Relaxed structures: BaCuP

In BaCuP, every Ba atom was replaced by Ca, Sr or Eu. Each began in the structure of BaCuP, and the atoms and the lattice relaxed within its symmetry.

CaCuP (P63/mmc), relaxed in LDA (VASP):
{"group": "P6_3/mmc", "cell": {"a": 3.948, "c": 7.69}, "sites": [["Ca", "2a", 0, 0, 0], ["Cu", "2c", "1/3", "2/3", 0.25], ["P", "2d", "1/3", "2/3", 0.75]]}

SrCuP (P63/mmc), relaxed in LDA (VASP):
{"group": "P6_3/mmc", "cell": {"a": 4.025, "c": 8.357}, "sites": [["Cu", "2c", "1/3", "2/3", 0.25], ["P", "2d", "1/3", "2/3", 0.75], ["Sr", "2a", 0, 0, 0]]}

EuCuP (P63/mmc), spin-polarized, relaxed in LDA (VASP):
{"group": "P6_3/mmc", "cell": {"a": 3.952, "c": 7.941}, "sites": [["Cu", "2c", "1/3", "2/3", 0.25], ["Eu", "2a", 0, 0, 0], ["P", "2d", "1/3", "2/3", 0.75]]}

EuCuP (P63/mmc), held on the lattice of BaCuP, spin-polarized, relaxed in LDA (VASP):
{"group": "P6_3/mmc", "cell": {"a": 4.09, "c": 9.152}, "sites": [["Cu", "2c", "1/3", "2/3", 0.25], ["Eu", "2a", 0, 0, 0], ["P", "2d", "1/3", "2/3", 0.75]]}
